Relaxed structures: Ga2Se3

In Ga2Se3, one Ga atom in 12 (site 2 of 2) was replaced by C, Cr or Nb. All runs used one cell of 30 atoms, in which the atoms and the lattice relaxed.

Ga2Se3 (Cc), relaxed in r2SCAN+D3(BJ)-ATM:
{"group": "Cc", "cell": {"a": 6.683, "b": 11.714, "c": 6.661, "beta": 108.73}, "sites": [["Ga", "4a", 0.0002, 0.0849, 0.9989], ["Ga", "4a", 0.4692, 0.2479, 0.9956], ["Se", "4a", 0.3351, 0.4214, 0.1129], ["Se", "4a", 0.3571, 0.2414, 0.6083], ["Se", "4a", 0.3681, 0.083, 0.1368]]}

Ga2Se3 (Cc), relaxed in CAM-B3LYP:
{"group": "Cc", "cell": {"a": 6.782, "b": 11.957, "c": 6.737, "beta": 108.52}, "sites": [["Ga", "4a", 0.0006, 0.0847, 0.9986], ["Ga", "4a", 0.4675, 0.2488, 0.9946], ["Se", "4a", 0.3469, 0.4215, 0.1161], ["Se", "4a", 0.3521, 0.2483, 0.611], ["Se", "4a", 0.3627, 0.0882, 0.1321]]}

C substituting for Ga (site 2 of 2) in Ga2Se3 (Cc), 1 in 12, spin-polarized, relaxed in HSE06 (doubtful: the result may have an error that comes from the set-up or the analysis):
30
Lattice="-1.4013 -5.9743 -6.3869 -1.2766 5.7831 -6.2339 8.9155 0.0102 -6.2337" pbc="T T T"
Ga 5.221 -1.169 -15.777
Se 3.993 0.792 -14.97
Ga 3.892 -3.034 -12.589
Ga 7.343 2.88 -12.566
Ga 4.208 0.898 -12.51
Se 6.287 -2.872 -11.936
Se 2.847 -0.985 -11.771
Se -0.476 0.869 -11.751
Se 3.01 2.926 -11.803
Se 6.333 4.989 -11.835
Se 6.412 0.906 -11.721
Ga 6.347 -2.914 -9.472
Ga 2.948 2.902 -9.367
Ga 3.198 -1.139 -9.298
Se -1.433 -1.731 -8.898
Se -1.461 2.793 -8.764
Se 2.01 -3.09 -8.747
Se 5.319 2.845 -8.659
Se 5.433 -0.956 -8.591
Se 1.846 0.858 -8.628
Se 1.876 4.742 -8.344
Ga -1.331 -4.813 -6.457
Ga 1.963 -3.051 -6.418
Ga 2.133 0.94 -6.211
Se 0.809 -1.003 -5.603
Se 4.295 0.996 -5.331
Se 0.73 2.872 -5.28
C 0.211 2.628 -3.451
Ga 1.088 -1.001 -3.215
Se -0.334 1.005 -2.598

C substituting for Ga (site 2 of 2) in Ga2Se3 (Cc), 1 in 12, spin-polarized, relaxed in PBEsol (doubtful: the result may have an error that comes from the set-up or the analysis):
30
Lattice="-1.3234 -5.8496 -6.2857 -1.2473 5.6965 -6.1578 8.7729 -0.0126 -6.1913" pbc="T T T"
Ga 5.202 -1.116 -15.571
Se 3.86 0.792 -14.822
Ga 3.908 -2.974 -12.442
Ga 4.155 0.909 -12.377
Ga 7.272 2.819 -12.438
Se 6.284 -2.743 -11.817
Se 2.771 -0.961 -11.659
Se 3.037 2.982 -11.685
Se 6.175 4.888 -11.729
Se -0.389 0.827 -11.561
Se 6.358 0.836 -11.579
C -1.04 -3.227 -9.666
Ga 6.27 -2.869 -9.366
Ga 2.927 2.86 -9.258
Ga 3.164 -1.113 -9.206
Se 2.044 -3.123 -8.675
Se -1.292 -1.616 -8.73
Se -1.378 2.675 -8.671
Se 1.762 0.835 -8.566
Se 5.294 2.711 -8.598
Se 5.389 -0.9 -8.454
Se 1.871 4.676 -8.159
Ga -1.27 -4.723 -6.358
Ga 1.97 -2.99 -6.338
Ga 2.096 0.943 -6.154
Se 0.752 -0.985 -5.551
Se 4.262 0.919 -5.268
Se 0.793 2.91 -5.216
Ga 1.074 -0.983 -3.162
Se -0.378 1.009 -2.59

C substituting for Ga (site 2 of 2) in Ga2Se3 (Cc), 1 in 12, spin-polarized, relaxed in r2SCAN (doubtful: the result may have an error that comes from the set-up or the analysis):
30
Lattice="-1.3751 -5.9342 -6.3628 -1.2754 5.7648 -6.2246 8.8742 -0.0006 -6.2277" pbc="T T T"
Ga 5.212 -1.143 -15.735
Se 3.953 0.8 -14.944
Ga 3.899 -3.02 -12.56
Ga 4.19 0.898 -12.488
Ga 7.323 2.861 -12.547
Se 6.285 -2.847 -11.905
Se 2.829 -0.982 -11.753
Se 3.015 2.933 -11.779
Se 6.287 4.954 -11.817
Se -0.455 0.861 -11.716
Se 6.4 0.877 -11.724
Ga 6.323 -2.897 -9.446
Ga 3.18 -1.13 -9.284
Ga 2.938 2.891 -9.347
Se -1.396 -1.667 -8.86
Se 2 -3.086 -8.728
Se -1.447 2.781 -8.748
Se 5.306 2.815 -8.651
Se 5.41 -0.939 -8.568
Se 1.818 0.856 -8.619
Se 1.876 4.734 -8.322
Ga -1.308 -4.788 -6.428
Ga 1.969 -3.037 -6.393
Ga 2.119 0.938 -6.205
Se 0.799 -1 -5.588
Se 4.282 0.969 -5.333
Se 0.75 2.889 -5.281
C 0.221 2.646 -3.437
Ga 1.087 -0.986 -3.201
Se -0.343 1.011 -2.592

C substituting for Ga (site 2 of 2) in Ga2Se3 (Cc), 1 in 12, spin-polarized, relaxed in CAM-B3LYP (doubtful: the result may have an error that comes from the set-up or the analysis):
30
Lattice="-1.429 -6.0202 -6.4273 -1.2875 5.8209 -6.2703 8.9723 0.0205 -6.2566" pbc="T T T"
Ga 5.229 -1.182 -15.867
Se 4.064 0.803 -15.035
Ga 3.892 -3.055 -12.656
Ga 4.228 0.896 -12.574
Ga 7.375 2.903 -12.63
Se 6.291 -2.936 -11.983
Se 2.995 2.891 -11.851
Se 6.405 5.02 -11.881
Se 2.897 -0.994 -11.822
Se -0.508 0.888 -11.85
Se 6.429 0.942 -11.798
Ga 6.382 -2.927 -9.522
Ga 2.96 2.927 -9.417
Ga 3.212 -1.136 -9.343
Se -1.494 -1.76 -8.976
Se 1.993 -3.052 -8.774
Se -1.496 2.857 -8.802
Se 5.448 -0.982 -8.656
Se 1.895 0.88 -8.65
Se 5.323 2.917 -8.685
Se 1.879 4.777 -8.445
Ga -1.359 -4.856 -6.488
Ga 1.96 -3.073 -6.449
Ga 2.149 0.936 -6.237
Se 0.845 -1.008 -5.618
Se 4.306 1.037 -5.364
Se 0.702 2.848 -5.32
C 0.178 2.631 -3.483
Ga 1.09 -1.004 -3.236
Se -0.312 1.005 -2.595

Cr substituting for Ga (site 2 of 2) in Ga2Se3 (Cc), 1 in 12, spin-polarized, relaxed in HSE06:
30
Lattice="-1.3678 -5.9687 -6.433 -1.3222 5.8996 -6.3781 8.7908 0.0045 -6.2976" pbc="T T T"
Ga 5.094 -1.068 -15.974
Se 3.794 0.877 -15.192
Ga 3.825 -3.028 -12.766
Ga 7.169 2.91 -12.773
Ga 4.058 0.948 -12.738
Se 6.2 -2.942 -12.053
Se 2.74 -0.977 -11.964
Se 2.897 2.993 -12.004
Se 6.133 5 -11.97
Se -0.513 0.951 -11.902
Se 6.231 0.956 -11.882
Cr -0.394 -3.072 -9.724
Ga 6.222 -2.962 -9.589
Ga 2.88 2.968 -9.55
Ga 3.118 -1.03 -9.519
Se -1.478 -1.192 -8.858
Se -1.533 2.845 -8.923
Se 1.766 0.908 -8.824
Se 5.244 2.891 -8.798
Se 1.917 -3.001 -8.742
Se 5.309 -0.992 -8.708
Se 1.863 4.895 -8.681
Ga -1.336 -4.949 -6.469
Ga 1.999 1.005 -6.389
Ga 1.854 -2.998 -6.329
Se 0.703 2.989 -5.731
Se 0.71 -0.95 -5.622
Se 4.145 1.035 -5.445
Ga 1.016 -1.017 -3.193
Se -0.274 0.948 -2.47

Cr substituting for Ga (site 2 of 2) in Ga2Se3 (Cc), 1 in 12, spin-polarized, relaxed in PBEsol:
30
Lattice="-1.2905 -5.8145 -6.2998 -1.2608 5.7877 -6.2809 8.719 0.0119 -6.2644" pbc="T T T"
Ga 5.127 -0.99 -15.736
Se 3.756 0.917 -15.007
Ga 3.906 -2.937 -12.584
Ga 4.098 0.971 -12.568
Ga 7.218 2.858 -12.614
Se 6.268 -2.759 -11.913
Se 2.987 3.045 -11.861
Se 6.073 4.899 -11.862
Se 2.729 -0.924 -11.831
Se -0.382 0.898 -11.697
Se 6.283 0.887 -11.73
Cr -0.353 -2.96 -9.491
Ga 6.222 -2.859 -9.46
Ga 3.133 -0.983 -9.398
Ga 2.913 2.94 -9.418
Se -1.402 2.722 -8.794
Se 1.953 -2.995 -8.682
Se -1.36 -1.076 -8.657
Se 1.734 0.916 -8.709
Se 5.274 2.762 -8.737
Se 5.318 -0.888 -8.555
Se 1.917 4.863 -8.498
Ga -1.277 -4.822 -6.345
Ga 1.892 -2.937 -6.263
Ga 2.047 1.004 -6.278
Se 0.695 -0.918 -5.569
Se 0.812 3.017 -5.585
Se 4.211 0.946 -5.376
Ga 1.018 -0.984 -3.142
Se -0.347 0.947 -2.472

Cr substituting for Ga (site 2 of 2) in Ga2Se3 (Cc), 1 in 12, spin-polarized, relaxed in r2SCAN:
30
Lattice="-1.3449 -5.9211 -6.4005 -1.3146 5.8764 -6.365 8.7743 0.0035 -6.2926" pbc="T T T"
Ga 5.098 -1.031 -15.925
Se 3.778 0.9 -15.156
Ga 3.848 -3.004 -12.729
Ga 4.063 0.955 -12.706
Ga 7.176 2.9 -12.747
Se 6.217 -2.898 -12.018
Se 2.916 3.003 -11.973
Se 6.114 4.975 -11.954
Se 2.741 -0.964 -11.936
Se -0.481 0.941 -11.875
Se 6.243 0.938 -11.871
Cr -0.368 -3.02 -9.677
Ga 6.22 -2.927 -9.557
Ga 3.12 -1.009 -9.494
Ga 2.884 2.965 -9.522
Se -1.513 2.832 -8.901
Se -1.463 -1.145 -8.821
Se 1.754 0.915 -8.802
Se 5.244 2.868 -8.79
Se 1.929 -2.99 -8.723
Se 5.309 -0.955 -8.682
Se 1.869 4.892 -8.653
Ga -1.318 -4.912 -6.435
Ga 2.004 1.006 -6.368
Ga 1.871 -2.984 -6.308
Se 0.721 2.995 -5.704
Se 0.71 -0.945 -5.609
Se 4.157 1.006 -5.448
Ga 1.016 -1 -3.179
Se -0.276 0.961 -2.468

Cr substituting for Ga (site 2 of 2) in Ga2Se3 (Cc), 1 in 12, spin-polarized, relaxed in CAM-B3LYP:
30
Lattice="-1.3727 -6.0145 -6.4649 -1.33 5.9519 -6.4157 8.8445 0.0054 -6.3344" pbc="T T T"
Ga 5.116 -1.067 -16.063
Se 3.862 0.896 -15.264
Ga 3.851 -3.046 -12.839
Ga 4.087 0.955 -12.81
Ga 7.217 2.939 -12.845
Se 6.222 -3.01 -12.101
Se 2.892 2.97 -12.062
Se 2.805 -0.984 -12.022
Se -0.521 0.992 -11.992
Se 6.259 0.998 -11.972
Se 6.215 5.037 -12.029
Cr -0.414 -3.077 -9.77
Ga 6.258 -2.983 -9.641
Ga 3.131 -1.03 -9.573
Ga 2.892 2.993 -9.61
Se -1.563 2.927 -8.957
Se -1.51 -1.209 -8.93
Se 1.819 0.923 -8.859
Se 1.895 -2.971 -8.783
Se 5.32 -1.027 -8.777
Se 5.252 2.966 -8.838
Se 1.866 4.914 -8.762
Ga -1.341 -4.992 -6.491
Ga 1.863 -3.022 -6.371
Ga 2.016 1.007 -6.426
Se 0.692 2.959 -5.747
Se 0.761 -0.961 -5.641
Se 4.166 1.07 -5.507
Ga 1.026 -1.019 -3.212
Se -0.226 0.959 -2.463

Nb substituting for Ga (site 2 of 2) in Ga2Se3 (Cc), 1 in 12, spin-polarized, relaxed in HSE06:
30
Lattice="-1.287 -5.9563 -6.3977 -1.2879 5.9719 -6.4118 8.872 0.0071 -6.3931" pbc="T T T"
Ga 5.191 -0.962 -15.999
Se 3.884 0.988 -15.257
Ga 7.357 2.972 -12.872
Ga 3.99 -2.985 -12.82
Ga 4.201 1.031 -12.81
Se 6.363 -2.935 -12.092
Se 2.999 3.055 -12.079
Se 2.901 -0.922 -12.047
Se 6.254 5.03 -12.049
Se -0.373 1.049 -11.944
Se 6.378 1.046 -11.95
Nb -0.439 -2.987 -9.658
Ga 6.33 -2.951 -9.631
Ga 3.231 -0.985 -9.603
Ga 2.946 3.011 -9.623
Se 1.863 0.934 -8.886
Se -1.464 2.888 -8.935
Se 5.314 2.948 -8.884
Se 1.989 -2.966 -8.847
Se -1.476 -0.958 -8.773
Se 5.405 -0.983 -8.751
Se 1.949 4.962 -8.783
Ga -1.275 -4.978 -6.367
Ga 1.923 -2.979 -6.398
Ga 2.105 1.016 -6.443
Se 0.862 3.047 -5.82
Se 0.788 -0.926 -5.656
Se 4.264 1.048 -5.534
Ga 1.049 -1.056 -3.208
Se -0.29 0.851 -2.402

Nb substituting for Ga (site 2 of 2) in Ga2Se3 (Cc), 1 in 12, spin-polarized, relaxed in PBEsol:
30
Lattice="-1.238 -5.8222 -6.3069 -1.2432 5.8515 -6.333 8.7754 0.0101 -6.3539" pbc="T T T"
Ga 5.17 -0.932 -15.825
Se 3.818 0.993 -15.11
Ga 4.009 -2.916 -12.677
Ga 4.194 1.028 -12.671
Ga 7.322 2.916 -12.745
Ga 7.541 -4.846 -12.619
Se 6.372 -2.768 -11.983
Se 3.051 3.087 -11.962
Se 6.137 4.933 -11.959
Se 2.841 -0.89 -11.943
Se -0.287 0.981 -11.756
Se 6.373 0.97 -11.809
Nb -0.397 -2.917 -9.538
Ga 6.297 -2.866 -9.532
Ga 3.218 -0.96 -9.506
Ga 2.959 2.962 -9.514
Se 1.994 -2.978 -8.783
Se 1.803 0.923 -8.801
Se -1.363 2.75 -8.84
Se 5.319 2.799 -8.821
Se -1.38 -0.9 -8.632
Se 5.388 -0.895 -8.622
Se 1.992 4.923 -8.647
Ga 2.116 1.003 -6.364
Ga 1.934 -2.922 -6.327
Se 0.922 3.073 -5.739
Se 0.737 -0.897 -5.611
Se 4.276 0.973 -5.449
Ga 1.054 -1.038 -3.173
Se -0.334 0.846 -2.395

Nb substituting for Ga (site 2 of 2) in Ga2Se3 (Cc), 1 in 12, spin-polarized, relaxed in r2SCAN:
30
Lattice="-1.277 -5.9223 -6.3812 -1.2783 5.9396 -6.3968 8.8503 0.0076 -6.3866" pbc="T T T"
Ga 5.183 -0.952 -15.964
Se 3.868 0.99 -15.229
Ga 3.993 -2.974 -12.792
Ga 4.197 1.024 -12.783
Ga 7.346 2.952 -12.848
Se 6.361 -2.9 -12.07
Se 3.01 3.055 -12.054
Se 2.888 -0.919 -12.026
Se 6.229 5 -12.03
Se -0.354 1.025 -11.919
Se 6.374 1.022 -11.93
Nb -0.422 -2.964 -9.638
Ga 6.322 -2.927 -9.611
Ga 3.23 -0.975 -9.584
Ga 2.949 3.001 -9.6
Se 1.85 0.932 -8.872
Se -1.445 2.857 -8.916
Se 5.313 2.915 -8.87
Se 1.997 -2.963 -8.831
Se -1.461 -0.934 -8.751
Se 1.956 4.953 -8.765
Se 5.403 -0.958 -8.733
Ga 1.928 -2.968 -6.38
Ga 2.103 1.008 -6.431
Ga -1.269 -4.951 -6.346
Se 0.872 3.046 -5.809
Se 0.776 -0.923 -5.646
Se 4.263 1.022 -5.528
Ga 1.047 -1.048 -3.2
Se -0.296 0.854 -2.4

Nb substituting for Ga (site 2 of 2) in Ga2Se3 (Cc), 1 in 12, spin-polarized, relaxed in r2SCAN+D3(BJ)-ATM:
30
Lattice="-1.261 -5.8696 -6.3436 -1.2615 5.8888 -6.3612 8.8053 0.0092 -6.3637" pbc="T T T"
Ga 5.171 -0.94 -15.882
Se 3.847 0.989 -15.155
Ga 7.324 2.921 -12.788
Ga 3.99 -2.953 -12.726
Ga 4.188 1.018 -12.718
Se 6.35 -2.851 -12.015
Se 2.868 -0.912 -11.972
Se 3.019 3.051 -11.996
Se 6.19 4.955 -11.978
Se 6.362 0.993 -11.866
Se -0.327 0.995 -11.847
Nb -0.407 -2.93 -9.584
Ga 6.299 -2.891 -9.565
Ga 3.218 -0.965 -9.536
Ga 2.948 2.984 -9.55
Se -1.414 2.814 -8.87
Se 2.009 -2.961 -8.79
Se 1.831 0.929 -8.831
Se 5.303 2.87 -8.833
Se -1.434 -0.903 -8.685
Se 5.386 -0.924 -8.683
Se 1.965 4.938 -8.715
Ga 2.099 0.999 -6.398
Ga -1.254 -4.908 -6.309
Ga 1.928 -2.948 -6.348
Se 0.887 3.044 -5.785
Se 0.76 -0.917 -5.623
Se 4.255 0.992 -5.497
Ga 1.043 -1.037 -3.183
Se -0.314 0.848 -2.391

Nb substituting for Ga (site 2 of 2) in Ga2Se3 (Cc), 1 in 12, spin-polarized, relaxed in CAM-B3LYP:
30
Lattice="-1.306 -6.0125 -6.4392 -1.3073 6.0217 -6.4472 8.9187 0.0036 -6.4142" pbc="T T T"
Ga 5.193 -0.97 -16.082
Se 3.923 0.992 -15.324
Ga 3.988 -3.018 -12.888
Ga 4.204 1.027 -12.877
Ga 7.376 2.987 -12.937
Se 6.357 -3.023 -12.139
Se 2.946 -0.942 -12.092
Se 2.975 3.024 -12.127
Se 6.319 5.062 -12.091
Se -0.413 1.077 -12.039
Se 6.377 1.077 -12.028
Nb -0.45 -3.001 -9.711
Ga 6.352 -2.985 -9.68
Ga 2.946 3.031 -9.673
Ga 3.244 -0.992 -9.646
Se -1.514 2.957 -8.975
Se 1.994 -2.948 -8.87
Se 1.907 0.939 -8.922
Se 5.308 3.023 -8.909
Se 1.927 4.968 -8.851
Se -1.53 -0.977 -8.843
Se 5.421 -1.02 -8.821
Ga 2.1 1.014 -6.482
Ga -1.296 -5.034 -6.412
Ga 1.926 -3.009 -6.429
Se 0.827 3.016 -5.856
Se 0.827 -0.946 -5.673
Se 4.258 1.083 -5.583
Ga 1.046 -1.062 -3.223
Se -0.255 0.857 -2.403
